Relaxed structures: Hf4PtCd

Films of Hf4PtCd with (100) faces were cut to different thicknesses. Each has the bulk's composition, and bare surfaces. Indices refer to the conventional cell of the ordered crystal (C2/m). On the tetragonal axes of the simpler crystal in which Cd and Pt aren't told apart, (100) is of the type {001}. The in-plane lattice was held at the bulk's, and all atoms relaxed.

The (100) surface of Hf4PtCd (C2/m), 5.8 Å film, relaxed in PBE:
6
Lattice="3.2884 0 0 0 6.5636 0 0 0 16.8165" pbc="T T F"
Hf 0 0.167 6.65
Hf 0 3.222 6.65
Pt 1.644 1.694 8.408
Cd 1.644 4.976 8.408
Hf 0 0.167 10.167
Hf 0 3.221 10.167

The (100) surface of Hf4PtCd (C2/m), 11.5 Å film, relaxed in PBE:
12
Lattice="3.2884 0 0 0 6.5636 0 0 0 22.5725" pbc="T T F"
Hf 0 3.457 6.498
Hf 0 0.258 6.829
Pt 1.644 1.996 8.026
Cd 1.644 4.923 8.483
Hf 0 0.211 10.186
Hf 0 3.259 10.369
Hf 1.644 5.105 12.203
Hf 1.644 1.59 12.387
Cd 0 3.441 14.089
Pt 0 6.368 14.546
Hf 1.644 1.543 15.743
Hf 1.644 4.908 16.075

The (100) surface of Hf4PtCd (C2/m), 17.3 Å film, relaxed in PBE:
18
Lattice="3.2884 0 0 0 6.5636 0 0 0 28.3284" pbc="T T F"
Hf 0 3.416 6.49
Hf 0 0.271 6.796
Pt 1.644 1.974 8.055
Cd 1.644 4.941 8.42
Hf 0 0.164 10.214
Hf 0 3.279 10.315
Hf 1.644 5.062 12.224
Hf 1.644 1.644 12.358
Pt 0 0.107 14.164
Cd 0 3.389 14.164
Hf 1.644 5.133 15.971
Hf 1.644 1.715 16.104
Hf 0 3.498 18.014
Hf 0 0.05 18.115
Cd 1.644 1.836 19.908
Pt 1.644 4.803 20.273
Hf 0 6.506 21.533
Hf 0 3.361 21.839
